Computed properties of FePdMg2N (P4/mmm)

FePdMg2N was built from FePdNi2N (P4/mmm) by replacing Ni by Mg.

Method
The geometry is from PBEsol (VASP, 520 eV cutoff) under symmetry constraints. Single-point runs followed with the hybrid HSE06 (VASP) and r2SCAN (Quantum ESPRESSO). Values from the machine-learned potential MACE-MPA-0 follow a separate relaxation.

Computing times, on virtual CPUs of a shared AMD EPYC server
Method | k-points | One run
PBEsol (VASP) | 9×9×9 | not given
r2SCAN (Quantum ESPRESSO) | 9×9×9 | 4.3 min on 16 CPUs
HSE06 (VASP) | 8×8×8 | not given
RPA@PBEsol (VASP) | n/a | not given
MACE-MPA-0 | n/a | under 1 s on 1 CPU
One run is the wall time to compute the 5-atom cell from scratch, at fixed geometry with those k-points, plus any analysis of its bands, orbitals and charges, which differs between methods. HSE06 (VASP) takes its exact exchange from every second k-point along each axis. The RPA's time for a cell covers about twenty starts of its program, on the primitive cell and several k-meshes, which count as one run.

The cell's proportions changed by 24% as it relaxed. HSE06 tends to make a metal's bands too wide and its moments too large, so a GGA is often nearer to measurement. The density of states is a broadened average over interpolated bands, and can be 20% or more from the value at the Fermi level itself. The spins were started parallel, and another order may lie lower.

Structure
The crystal is tetragonal (P4/mmm). Its primitive cell in extended XYZ format, in Å:
5
Lattice="4.3044 0 0 0 4.3044 0 0 0 3.5028" pbc="T T T"
N 0 0 1.751
Fe 0 0 0
Mg 0 2.152 1.751
Mg 2.152 0 1.751
Pd 2.152 2.152 0

Properties
Formation energy (eV/atom): PBEsol gives −0.445, MACE-MPA-0 gives −0.377
Spin moment per atom (μB): PBEsol gives 0.03, HSE06 gives 0.61, r2SCAN gives 0.61
Volume per atom (Å³): PBEsol gives 12.98, MACE-MPA-0 gives 13.33
Bulk modulus (GPa): MACE-MPA-0 gives 97
Density of states at E_F (states/eV per atom): PBEsol gives 0.48, HSE06 gives 0.12, r2SCAN gives 0.38

It has no band gap in PBEsol. It has none in HSE06 either. PBEsol+DMFT in the program w2dynamics has no result, as its moments came out too far above those with which the cell was relaxed.

Stability
At 0 K, MACE-MPA-0 finds no imaginary vibration in a supercell of 40 atoms. The RPA's numerical error is about 5 meV per atom in a crystal with a clear gap and 15 in one without (40 in a magnetic metal), or at times three times that, so it doesn't resolve smaller differences. Its formation energies count from magnetic elements whose own energies can be 0.1 to 0.2 eV per atom off. In RPA@PBEsol (VASP), at the PBEsol geometry and so with some strain energy, this crystal's formation energy from the elements is −0.373 eV/atom.